Orthorhombic CsZnAgS2 from first principles

CsZnAgS2 was derived from CsMgAgS2 (Cmme; itself a constructed crystal) by replacing Mg by Zn.

We optimised the atoms and lattice with plane-wave HSE06 in VASP, keeping the symmetry. For comparison we relaxed it with r2SCAN (VASP) and the machine-learned potential MACE-MPA-0+D3(BJ).

Computing times, on virtual CPUs of a shared Intel Xeon server
Method | k-points | One run
HSE06 (VASP) | 2×2×2 | not given
r2SCAN (VASP) | 5×5×5 | not given
SCAN (GPAW) | 5×5×5 | 16 min on 8 CPUs
r2SCAN-L (VASP) | 5×5×5 | not given
DD-RSH-CAM (VASP) | 3×3×3 | not given
MACE-MPA-0+D3(BJ) | n/a | under 1 s on 1 CPU
One run is the wall time to compute the 10-atom cell from scratch, at fixed geometry with those k-points, plus any analysis of its bands, orbitals and charges, which differs between methods. One run of DD-RSH-CAM (VASP) leaves out the run for its permittivity. Semilocal runs correct the energies, forces and stresses of HSE06 (VASP) for a coarse k-mesh, and a single run's time leaves them out.

The formation energy's elemental references include the S8 molecule. Optical values are for the mean permittivity over polarisations, from direct transitions, broadened by 0.1 eV or more, and lack excitons, local fields and phonons. They have a k-mesh of their own (8×8×8), which can leave them a few per cent off. For HSE06 they come from its own bands, often on a coarser mesh. The onset of absorption is not the band gap. In tests on known crystals, it was typically 23% too low in PBEsol and 8% too low in r2SCAN, but 9% too high with the hybrid HSE06. In tests on transparent crystals, the index at 589 nm was typically 11% too high in PBEsol and 6% too high in r2SCAN, and 3 or 4% off with the hybrid HSE06. The HSE06 k-mesh is coarse, which can put its gap about 0.1 eV off.

Property | Method and value
Band gap (eV) | HSE06 gives 3.23, r2SCAN gives 2.65
Formation energy (eV/atom) | HSE06 gives −0.873, r2SCAN gives −0.934, MACE-MPA-0+D3(BJ) gives −0.821
Volume per atom (Å³) | HSE06 gives 27.36, r2SCAN gives 26.56, MACE-MPA-0+D3(BJ) gives 26.23
Onset of strong absorption (10 per μm), in eV | HSE06 gives 4.02, r2SCAN gives 3.49
Reflectance at 589 nm (%) | HSE06 gives 13.7, r2SCAN gives 16.6
Refractive index at 589 nm | HSE06 gives 2.17, r2SCAN gives 2.38

In HSE06 the valence edge is mainly Ag d and S p.

The measured band gap is 2.12 eV (quoted by Dudarev, 2023), while HSE06 gives 3.23 eV.

At 0 K, MACE-MPA-0+D3(BJ) finds no imaginary vibration in a supercell of 80 atoms.

The crystal is orthorhombic (Cmme). Its primitive cell in extended XYZ format, in Å:
10
Lattice="3.0439 -6.9652 0 3.0439 6.9652 0 0 0 6.452" pbc="T T T"
Zn 1.522 0 3.226
Zn 4.566 0 3.226
S 3.044 -5.624 4.488
S 3.044 5.624 1.964
S 3.044 -1.341 4.488
S 3.044 1.341 1.964
Ag 0 0 0
Ag 3.044 0 0
Cs 3.044 -3.483 1.628
Cs 3.044 3.483 4.824